Relaxed structures: CdZn3S2Te2

In CdZn3S2Te2, every Zn atom was replaced by Be or Mg. Each began in the structure of CdZn3S2Te2, and the atoms and the lattice relaxed within its symmetry.

CdZn3S2Te2 (Pm), relaxed in AM05+U (VASP):
{"group": "Pm", "cell": {"a": 7.105, "b": 4.107, "c": 7.14, "beta": 109.73}, "sites": [["Cd", "1b", 0.5243, 0.5, 0.0093], ["S", "1a", 0.6355, 0, 0.8588], ["S", "1b", 0.6284, 0.5, 0.3942], ["Te", "1a", 0.1268, 0, 0.3756], ["Te", "1b", 0.112, 0.5, 0.8701], ["Zn", "1a", 0.5268, 0, 0.5102], ["Zn", "1a", 0.9747, 0, 0.9925], ["Zn", "1b", 0.9715, 0.5, 0.4893]]}

CdZn3S2Te2 (Pm), relaxed in B1WC (VASP):
{"group": "Pm", "cell": {"a": 7.124, "b": 4.116, "c": 7.159, "beta": 109.71}, "sites": [["Cd", "1b", 0.5261, 0.5, 0.0101], ["S", "1a", 0.6327, 0, 0.8608], ["S", "1b", 0.6265, 0.5, 0.3913], ["Te", "1a", 0.1263, 0, 0.3752], ["Te", "1b", 0.1154, 0.5, 0.8711], ["Zn", "1a", 0.5246, 0, 0.509], ["Zn", "1a", 0.9757, 0, 0.9922], ["Zn", "1b", 0.9727, 0.5, 0.4902]]}

CdZn3S2Te2 (Pm), relaxed in LDA (SIESTA):
{"group": "Pm", "cell": {"a": 7.028, "b": 4.071, "c": 7.078, "beta": 109.68}, "sites": [["Cd", "1b", 0.5296, 0.5, 0.012], ["S", "1a", 0.6303, 0, 0.8595], ["S", "1b", 0.6248, 0.5, 0.3914], ["Te", "1a", 0.1279, 0, 0.3757], ["Te", "1b", 0.1161, 0.5, 0.8712], ["Zn", "1a", 0.5282, 0, 0.5091], ["Zn", "1a", 0.9728, 0, 0.9921], ["Zn", "1b", 0.9704, 0.5, 0.4889]]}

CdBe3S2Te2 (Pm), relaxed in PBEsol (our DFT code):
{"group": "Pm", "cell": {"a": 6.711, "b": 3.853, "c": 6.766, "beta": 110.17}, "sites": [["Be", "1a", 0.5303, 0, 0.5133], ["Be", "1a", 0.9725, 0, 0.9881], ["Be", "1b", 0.9681, 0.5, 0.4908], ["Cd", "1b", 0.5286, 0.5, 0.0141], ["S", "1a", 0.6468, 0, 0.8455], ["S", "1b", 0.6343, 0.5, 0.41], ["Te", "1a", 0.119, 0, 0.3725], ["Te", "1b", 0.1003, 0.5, 0.8658]]}

CdBe3S2Te2 (Pm), relaxed in r2SCAN (our DFT code):
{"group": "Pm", "cell": {"a": 6.771, "b": 3.887, "c": 6.833, "beta": 110.25}, "sites": [["Be", "1a", 0.5312, 0, 0.5149], ["Be", "1a", 0.972, 0, 0.9866], ["Be", "1b", 0.9678, 0.5, 0.4914], ["Cd", "1b", 0.5289, 0.5, 0.0142], ["S", "1a", 0.6471, 0, 0.8452], ["S", "1b", 0.6347, 0.5, 0.41], ["Te", "1a", 0.1174, 0, 0.3717], ["Te", "1b", 0.1009, 0.5, 0.866]]}

CdBe3S2Te2 (Pm), relaxed in AM05+U (VASP):
{"group": "Pm", "cell": {"a": 6.737, "b": 3.867, "c": 6.788, "beta": 110.16}, "sites": [["Be", "1a", 0.531, 0, 0.5137], ["Be", "1a", 0.9725, 0, 0.9883], ["Be", "1b", 0.9682, 0.5, 0.4907], ["Cd", "1b", 0.5273, 0.5, 0.0133], ["S", "1a", 0.6472, 0, 0.8458], ["S", "1b", 0.6348, 0.5, 0.4098], ["Te", "1a", 0.1193, 0, 0.3727], ["Te", "1b", 0.0997, 0.5, 0.8657]]}

CdBe3S2Te2 (Pm), relaxed in B1WC (VASP):
{"group": "Pm", "cell": {"a": 6.706, "b": 3.847, "c": 6.763, "beta": 110.2}, "sites": [["Be", "1a", 0.5304, 0, 0.5135], ["Be", "1a", 0.9725, 0, 0.9879], ["Be", "1b", 0.9681, 0.5, 0.491], ["Cd", "1b", 0.5285, 0.5, 0.0141], ["S", "1a", 0.647, 0, 0.8454], ["S", "1b", 0.6344, 0.5, 0.41], ["Te", "1a", 0.1187, 0, 0.3724], ["Te", "1b", 0.1005, 0.5, 0.8658]]}

CdMg3S2Te2 (Pm), relaxed in PBEsol (our DFT code):
{"group": "Pm", "cell": {"a": 7.413, "b": 4.287, "c": 7.464, "beta": 109.31}, "sites": [["Cd", "1b", 0.0065, 0.5, 0.5193], ["Mg", "1a", 0.5097, 0, 0.532], ["Mg", "1a", 0.9945, 0, 0.9697], ["Mg", "1b", 0.4857, 0.5, 0.9702], ["S", "1a", 0.8701, 0, 0.6242], ["S", "1b", 0.3791, 0.5, 0.6239], ["Te", "1a", 0.3801, 0, 0.1366], ["Te", "1b", 0.8742, 0.5, 0.1241]]}

CdMg3S2Te2 (Pm), relaxed in AM05+U (VASP):
{"group": "Pm", "cell": {"a": 7.447, "b": 4.306, "c": 7.494, "beta": 109.32}, "sites": [["Cd", "1b", 0.0064, 0.5, 0.519], ["Mg", "1a", 0.5097, 0, 0.5313], ["Mg", "1a", 0.9943, 0, 0.9701], ["Mg", "1b", 0.486, 0.5, 0.9703], ["S", "1a", 0.8699, 0, 0.6252], ["S", "1b", 0.38, 0.5, 0.6244], ["Te", "1a", 0.3796, 0, 0.1357], ["Te", "1b", 0.8741, 0.5, 0.124]]}

CdMg3S2Te2 (Pm), relaxed in B1WC (VASP):
{"group": "Pm", "cell": {"a": 7.395, "b": 4.274, "c": 7.444, "beta": 109.33}, "sites": [["Cd", "1b", 0.0067, 0.5, 0.5193], ["Mg", "1a", 0.5098, 0, 0.5318], ["Mg", "1a", 0.9942, 0, 0.9697], ["Mg", "1b", 0.4859, 0.5, 0.9701], ["S", "1a", 0.8695, 0, 0.6249], ["S", "1b", 0.3799, 0.5, 0.6242], ["Te", "1a", 0.3798, 0, 0.1362], ["Te", "1b", 0.8741, 0.5, 0.1238]]}

CdMg3S2Te2 (Pm), relaxed in LDA (SIESTA):
{"group": "Pm", "cell": {"a": 7.352, "b": 4.256, "c": 7.396, "beta": 109.27}, "sites": [["Cd", "1b", 0.0079, 0.5, 0.522], ["Mg", "1a", 0.5091, 0, 0.5297], ["Mg", "1a", 0.9932, 0, 0.9703], ["Mg", "1b", 0.487, 0.5, 0.9712], ["S", "1a", 0.8716, 0, 0.6228], ["S", "1b", 0.3774, 0.5, 0.6228], ["Te", "1a", 0.379, 0, 0.1351], ["Te", "1b", 0.8749, 0.5, 0.1261]]}
